Orthorhombic YMnFeSi2 from first principles

This crystal was built from YMnFeSi2 (I-4m2) by rearranging the Mn and Fe atoms into a pattern of space group F222.

Method
Structure relaxed by PBEsol in the program VASP. Also run on that structure: r2SCAN (GPAW). Relaxed separately: the machine-learned potential PET-OMat-S.

Computing times, on virtual CPUs of a shared Intel Xeon server
Method | k-points | One run
PBEsol (VASP) | 7×7×7 | not given
r2SCAN (GPAW) | 7×7×7 | 78 min on 8 CPUs
PET-OMat-S | n/a | under 1 s on 1 CPU
PBEsol+DMFT (w2dynamics) | 8×8×8 | not given
One run is the wall time to compute the 15-atom cell from scratch, at fixed geometry with those k-points, plus any analysis of its bands, orbitals and charges, which differs between methods. DMFT's k-points and times are for primitive cells, which can have fewer atoms, and one run covers its bands and all the iterations of its loop.

The formation energy's elemental references include antiferromagnetic fcc Mn. Bulk YMnFeSi2 (F222 order) was computed with parallel spins. At its relaxed geometry under PBEsol, one antiparallel start ends within 15 meV per magnetic atom, so the true order is left open.

Structure
data_YMnFeSi2
_symmetry_space_group_name_H-M 'F222'
_symmetry_Int_Tables_number 22
_cell_length_a 5.431
_cell_length_b 9.994
_cell_length_c 16.395
_cell_angle_alpha 90
_cell_angle_beta 90
_cell_angle_gamma 90
loop_
_atom_site_label
_atom_site_fract_x
_atom_site_fract_y
_atom_site_fract_z
Si1 0.0061 0.1246 0.3335
Si2 0 0.1235 0
Mn1 0.25 0.25 0.5829
Fe1 0.25 0.25 0.25
Fe2 0.25 0.25 0.0824
Mn2 0.25 0.25 0.75
Y1 0 0 0.1667
Y2 0 0 0.5

Properties
Property | Method and value
Formation energy (eV/atom) | PBEsol gives −0.705, PET-OMat-S gives −0.661
Spin moment per atom (μB) | PBEsol gives 0.50, r2SCAN gives 0.64
Volume per atom (Å³) | PBEsol gives 14.83, PET-OMat-S gives 15.31
Bulk modulus (GPa) | PET-OMat-S gives 129

It has no band gap in PBEsol, and the states at the Fermi level are mainly Fe d and Mn d. Dynamical mean-field theory (PBEsol+DMFT in w2dynamics; U = 6.6 eV and J = 0.82 eV on Fe d; U = 6 eV and J = 0.76 eV on Mn d) describes the paramagnet at 600 K. Such results depend on U and J. The paramagnet is a bad metal, in which d electrons of Mn scatter too strongly to form quasiparticles, so it has no mass enhancement. It has unscreened d moments of up to 1.9 μB.

Experiment
A sample of this composition has been made, with a cell that fits I4/mmm (Felner et al., 2013).

Stability
At 0 K, PET-OMat-S finds no imaginary vibration in a supercell of 60 atoms. In PBEsol another ordering, of space group F222, lies 13 meV/atom lower.